Computed properties of TiMoNi (Fmmm)

TiMoNi was built from TiTaNi (Fmmm) by replacing Ta by Mo.

r2SCAN: meta-GGA DFT (our DFT code), gave the structure
PBEsol: plane-wave DFT (our DFT code), relaxed for itself

Computing times, on virtual CPUs of a shared AMD EPYC server
Method | k-points | One run
r2SCAN (our DFT code) | 10×10×10 | 69 s on 1 CPU
PBEsol (our DFT code) | 10×10×10 | 46 s on 1 CPU
revTPSS (VASP) | 10×10×10 | not given
HSE06 (our DFT code) | 8×8×8 | 48 s on 6 CPUs
HSE12+SOC (our DFT code) | 8×8×8 | 3.3 min on 16 CPUs
One run is the wall time to compute the 6-atom cell from scratch, at fixed geometry with those k-points, plus any analysis of its bands, orbitals and charges, which differs between methods.

The properties listed below are for a state with no moment on Ni. The plasma energy is the unscreened one, from the bands' slopes on the Fermi surface, which was sampled on a fine grid of its own, and not on the k-mesh. It is not the plasmon's energy, which is shifted by transitions between bands. Among metals that have been measured, Drude fits to optical data mostly come within 10% of such values for simple and noble metals. They are up to about 40% lower for transition metals and their compounds, and lower still for strongly correlated ones. The mean over directions is a root mean square. The resistivity is only the part that phonons cause in a perfect, ordered crystal, by the Boltzmann equation with harmonic phonons and no thermal expansion. In tests, half of 74 compounds measured 1.1 to 2 times r2SCAN's value, or 1.2 to 2.1 times PBEsol's, in part from their defects. A quarter measured more, carbides often several times as much, and a few about a third less than was computed. With a mean free path under about 3 nm a real metal's resistivity begins to saturate. That is left out, and may be why PBEsol puts titanium's and vanadium's about 25% high. Vanadium's is 60% high in r2SCAN, which makes its coupling too strong. The mean over directions is the inverse of the mean conductivity, and is near a polycrystal's value.

Property | Method and value
Formation energy (eV/atom) | r2SCAN gives −0.175, PBEsol gives −0.200
Volume per atom (Å³) | r2SCAN gives 14.18, PBEsol gives 13.91
Resistivity from phonons at 300 K (mean over directions), in μΩ cm | r2SCAN gives 50.8, PBEsol gives 47.6
Drude plasma energy (mean over directions), in eV | r2SCAN gives 3.64, PBEsol gives 3.67

It has no band gap in r2SCAN, and the states at the Fermi level are mainly Ti d and Mo d. It has none in HSE06 or HSE12+SOC either.

At 0 K, r2SCAN finds no imaginary vibration in a supercell of 384 atoms.

The crystal is orthorhombic (Fmmm). Its primitive cell in POSCAR format:
TiMoNi
1.0
0 4.1296 4.3202
2.3837 0 4.3202
2.3837 4.1296 0
Ti Ni Mo
2 2 2
Direct
0.1588 0.1588 0.8412
0.8412 0.8412 0.1588
0.25 0.25 0.25
0.75 0.75 0.75
0.3474 0.6526 0.3474
0.6526 0.3474 0.6526